Relaxed structures: YSc3Al2N6

In YSc3Al2N6, every Sc atom was replaced by Ga or In. Each began in the structure of YSc3Al2N6, and the atoms and the lattice relaxed within its symmetry.

YIn3Al2N6 (Cm), held on the lattice of YSc3Al2N6, relaxed in PBE (VASP):
{"group": "Cm", "cell": {"a": 13.419, "b": 3.237, "c": 6.575, "beta": 104.09}, "sites": [["Al", "2a", 0.1671, 0.5, 0.7835], ["Al", "2a", 0.1681, 0.5, 0.3044], ["In", "2a", 0.0023, 0, 0.493], ["In", "2a", 0.3281, 0, 0.1585], ["In", "2a", 0.3316, 0, 0.6564], ["N", "2a", 0.0097, 0.5, 0.2607], ["N", "2a", 0.0142, 0.5, 0.7539], ["N", "2a", 0.1677, 0, 0.6201], ["N", "2a", 0.1681, 0, 0.1419], ["N", "2a", 0.3169, 0.5, 0.9121], ["N", "2a", 0.324, 0.5, 0.4188], ["Y", "2a", 0.0021, 0, 0.9965]]}
